Crystal record: CdPTe3 (C2/m)

The starting structure is that of ZnPS3 (C2/m), with S replaced by Te and Zn replaced by Cd.

Method
PBE+D3(BJ): plane-wave DFT (VASP), gave the structure
HSE06@PBE: hybrid DFT (GPAW), at the PBE+D3(BJ) geometry
r2SCAN+D3(BJ): meta-GGA DFT (VASP), at the PBE+D3(BJ) geometry

Computing times, on virtual CPUs of a shared server
Method | k-points | One run
PBE+D3(BJ) (VASP) | 4×4×4 | not given
r2SCAN+D3(BJ) (VASP) | 4×4×4 | not given
HSE06@PBE (GPAW) | 2×2×2 | 2.7 min on 2 CPUs
One run is the wall time to compute the 10-atom cell from scratch, at fixed geometry with those k-points, plus any analysis of its bands, orbitals and charges, which differs between methods.

A machine-learned potential finds that this structure, once disturbed, distorts and gains at least 11 meV per atom. The HSE06@PBE k-mesh misses a band edge, which was reached by a step of 0.35 eV along the PBE+D3(BJ) bands. Spin-orbit coupling is left out of the properties listed below, though the crystal holds Te. The formation energy's elemental references include orthorhombic P. In PBE+D3(BJ), the conduction edge lies off the points of symmetry and was only roughly located, which at times puts the electron mass 10% or more off.

Structure
The crystal is monoclinic (C2/m). Its primitive cell in POSCAR format:
CdPTe3
1.0
-6.9868 0 0.0062
3.4933 -6.0507 0.0062
1.1326 1.9616 7.0773
P Cd Te
2 2 6
Direct
0.9492 0.9492 0.8387
0.0508 0.0508 0.1613
0.6674 0.3326 0
0.3326 0.6674 0
0.5806 0.9145 0.7301
0.0855 0.4194 0.2699
0.7511 0.7511 0.267
0.2489 0.2489 0.733
0.4194 0.0855 0.2699
0.9145 0.5806 0.7301

Properties
Property | PBE+D3(BJ) | HSE06@PBE | r2SCAN+D3(BJ)
Band gap (eV) | 0.32 | 0.93 | 0.56
Formation energy (eV/atom) | −0.028 | n/a | n/a
Volume per atom (Å³) | 29.94 | n/a | n/a
Harmonic-mean electron mass (m_e) | 0.334 | n/a | 0.348

In PBE+D3(BJ) the gap is indirect; the valence edge is mainly Te p; the conduction edge is mainly Te p and P s.